Relaxed structures: PbHg4S5

Biaxial strain was applied to PbHg4S5 in the (100) plane. Positive strain is tensile. Indices refer to the conventional cell of the ordered crystal (Imm2). The atoms and the rest of the lattice relaxed, so that the only stress is the imposed one.

PbHg4S5 (Imm2), -2% biaxial strain in the (100) plane, relaxed in PBE (Quantum ESPRESSO):
{"group": "Imm2", "cell": {"a": 4.387, "b": 21.603, "c": 5.931}, "sites": [["Hg", "4d", 0, 0.2041, 0.0025], ["Hg", "4d", 0, 0.3939, 0.0041], ["Pb", "2a", 0, 0, 0.0009], ["S", "2b", 0, 0.5, 0.7952], ["S", "4d", 0, 0.1101, 0.7338], ["S", "4d", 0, 0.2996, 0.7365]]}

PbHg4S5 (Imm2), -1% biaxial strain in the (100) plane, relaxed in PBE (Quantum ESPRESSO):
{"group": "Imm2", "cell": {"a": 4.339, "b": 21.823, "c": 5.992}, "sites": [["Hg", "4d", 0, 0.2044, 0.0014], ["Hg", "4d", 0, 0.3937, 0.9974], ["Pb", "2a", 0, 0, 0.9995], ["S", "2b", 0, 0.5, 0.203], ["S", "4d", 0, 0.1101, 0.2632], ["S", "4d", 0, 0.2998, 0.2617]]}

PbHg4S5 (Imm2), +1% biaxial strain in the (100) plane, relaxed in PBE (Quantum ESPRESSO):
{"group": "Imm2", "cell": {"a": 4.25, "b": 22.264, "c": 6.113}, "sites": [["Hg", "4d", 0, 0.205, 0.0092], ["Hg", "4d", 0, 0.393, 0.9998], ["Pb", "2a", 0, 0, 0.9989], ["S", "2b", 0, 0.5, 0.1998], ["S", "4d", 0, 0.1102, 0.2577], ["S", "4d", 0, 0.2999, 0.2589]]}

PbHg4S5 (Imm2), +2% biaxial strain in the (100) plane, relaxed in PBE (Quantum ESPRESSO):
{"group": "Imm2", "cell": {"a": 4.208, "b": 22.485, "c": 6.174}, "sites": [["Hg", "4d", 0, 0.2051, 0.9872], ["Hg", "4d", 0, 0.3924, 0.9993], ["Pb", "2a", 0, 0, 0.0021], ["S", "2b", 0, 0.5, 0.8015], ["S", "4d", 0, 0.1102, 0.7446], ["S", "4d", 0, 0.2998, 0.7421]]}

PbHg4S5 (Imm2), +2% biaxial strain in the (100) plane, other dimensions held, relaxed in PBE (Quantum ESPRESSO):
{"group": "Imm2", "cell": {"a": 4.294, "b": 22.485, "c": 6.174}, "sites": [["Hg", "4d", 0, 0.2044, 0.9902], ["Hg", "4d", 0, 0.3922, 0.001], ["Pb", "2a", 0, 0, 0.004], ["S", "2b", 0, 0.5, 0.7995], ["S", "4d", 0, 0.11, 0.7414], ["S", "4d", 0, 0.2995, 0.7406]]}
